Computed properties of Sr3Cr2O8 (C2)

The starting structure is a calculated one from the Alexandria database (agm003213403).

We optimised the atoms and lattice with plane-wave r2SCAN in our DFT code, keeping the symmetry. We then ran the hybrid HSE06 (our DFT code) on the result. For comparison we relaxed it with PBEsol (our DFT code).

Computing times, on virtual CPUs of a shared AMD EPYC server
Method | k-points | One run
r2SCAN (our DFT code) | 7×7×7 | 2 min on 4 CPUs
r2SCAN (VASP) | 7×7×7 | not given
PBEsol (our DFT code) | 7×7×7 | 1.8 min on 2 CPUs
HSE06 (our DFT code) | 7×7×7 | 4.1 min on 16 CPUs
PBEsol+DMFT (w2dynamics) | 8×8×6 | not given
One run is the wall time to compute the 13-atom cell from scratch, at fixed geometry with those k-points, plus any analysis of its bands, orbitals and charges, which differs between methods. DMFT's k-points and times are for primitive cells, which can have fewer atoms, and one run covers its bands and all the iterations of its loop.

Bulk Sr3Cr2O8 was computed with parallel spins. At its relaxed geometry under PBEsol, the lower of two antiparallel starts ends within 15 meV per magnetic atom, so the true order is left open.

Band gap (eV): r2SCAN gives 0.23, HSE06 gives 2.28, PBEsol gives 0.00
Formation energy (eV/atom): r2SCAN gives −2.713, PBEsol gives −2.558
Spin moment per atom (μB): r2SCAN gives 0.15, HSE06 gives 0.15, PBEsol gives 0.15
Volume per atom (Å³): r2SCAN gives 13.83, PBEsol gives 13.55

The r2SCAN gap is so narrow that the bands may be crossed or inverted. In VASP, r2SCAN gives a band gap of 0.15 eV. Dynamical mean-field theory (PBEsol+DMFT in w2dynamics; U = 5.7 eV and J = 0.7 eV on Cr d; a static U of 8 eV on O p) describes the paramagnet at 600 K. Such results depend on U and J, and some true Mott insulators stay metals. The paramagnet is a metal whose quasiparticles are damped, so its mass enhancement is rough. It has a mass enhancement of 2.0 and unscreened d moments of up to 0.9 μB.

A sample of this composition has been made, with a cell that fits R-3m (Singh and Johnston, 2007).

At 0 K, PBEsol finds no imaginary vibration at the zone centre, though the machine-learned potential PET-OMat-S finds it unstable, with imaginary vibration at the zone centre (down to 50i cm⁻¹).

The crystal is monoclinic (C2). Its primitive cell in fractional coordinates:
a, b, c = 5.556, 5.56, 7.451 Å; α, β, γ = 67.99°, 68.11°, 60.03°
O 0.2303 0.7678 0.6964
O 0.194 0.7317 0.3141
O 0.2405 0.3214 0.0308
O 0.2377 0.2711 0.6872
O 0.5906 0.6814 0.9705
O 0.6986 0.73 0.2985
O 0.725 0.2728 0.7028
O 0.6925 0.235 0.3049
Cr 0.3644 0.4068 0.7836
Cr 0.5528 0.596 0.2177
Sr 0.9934 0.0014 0.0006
Sr 0.1611 0.2049 0.3908
Sr 0.7547 0.7979 0.6105